Crystal record: MgCrVO5 (C2/c)

The starting structure is that of CaAlTaO5 (C2/c), with Al replaced by Cr, Ta replaced by V, and Ca replaced by Mg.

Method
VASP relaxed the atoms and the lattice in PBE+U, with PBE PAW potentials (O, Mg, V_pv, Cr_pv), a 520 eV cutoff, Gaussian smearing of 0.05 eV, U = 3.25 eV on V d, U = 3.7 eV on Cr d and 5×5×4 k-points along the computed cell's own vectors. r2SCAN was run once at that geometry, with no U, from the same starting spins. Its potential for Cr has the 3p shell in the core. The spins are collinear and spin–orbit coupling is left out, so no moment has an orbital part. An atom's moment is the part within a sphere round it, so the atoms' moments needn't add up to the cell's. In a test, such moments on V to Ni lay typically 0.2 to 0.4 μB from measured ordered moments. In a test, a search of spin orders like the one below ended with antiparallel spins for three in four known antiferromagnets, and with parallel ones for seven in eight ferromagnets.

Computing times, on virtual CPUs of a shared server
Method | k-points | Work | Runs | Total CPU time
PBE+U (VASP) | 5×5×4 | 1 cell of 16 atoms, relaxed | 4 | 89 min
r2SCAN (VASP) | 5×5×4 | 1 cell of 16 atoms, fixed geometry | 1 | 28 min
A total includes any relaxation, mostly from another method's geometry, and further runs for band edges, spin states, other properties or references, whose cells and meshes can differ.

A machine-learned potential finds that the relaxed structure, once disturbed, distorts and gains about 174 meV per atom or more. The PBE+U formation energy is against the pure elements, each relaxed by the same method but with no U on V or Cr. It includes the fitted corrections of Wang et al. (2021) that the Materials Project uses: −0.687 eV for each O, −1.700 eV for each V and −1.999 eV for each Cr. In a test on known compounds, such values lay typically 0.05 eV per atom from measured enthalpies, and over 0.18 in one case of ten. It doesn't show whether the crystal is stable against other compounds.

Structure
The crystal is monoclinic, C2/c (No. 15), with a = 6.401 Å, b = 8.722 Å, c = 7.100 Å, β = 113.4°. These and the sites are of the conventional cell, and the computed one has 16 atoms.

Element | Site | Position | Spin moment in PBE+U (μB) | Spin moment in r2SCAN (μB)
O | 4e | 0, 0.0834, 3/4 | −0.08 | −0.10
O | 8f | 0.1456, 0.1942, 0.1365 | −0.04 | −0.03
O | 8f | 0.3227, 0.0529, 0.5664 | −0.03 | −0.02
Mg | 4e | 0, 0.6688, 1/4 | 0.01 | 0.01
V | 4a | 0, 0, 0 | 1.12 | 1.20
Cr | 4e | 0, 0.3158, 1/4 | 2.00 | 1.85

Results
Net spin moment of the 16-atom cell: PBE+U gives 6.00 μB, r2SCAN gives 6.00 μB
Formation energy: PBE+U gives −2.319 eV/atom
Volume: PBE+U gives 11.37 Å³ per atom

In PBE+U the state given has parallel spins, and a gap at the computed k-points. Its spins started with sizes of 3 μB on V and 4 μB on Cr. The crystal was first relaxed from a start with parallel spins, and two other patterns of signs were then tried at that geometry. The first state is the one given. The nearest other had antiparallel spins that don't cancel, with a net moment of 2.00 μB for this cell, and lay 13 meV per atom of Cr or V above it. An order that wasn't tried may lie lower. The relaxation kept the symmetry of the atoms and their starting spins. Any distortions of under 0.02 Å were then averaged out.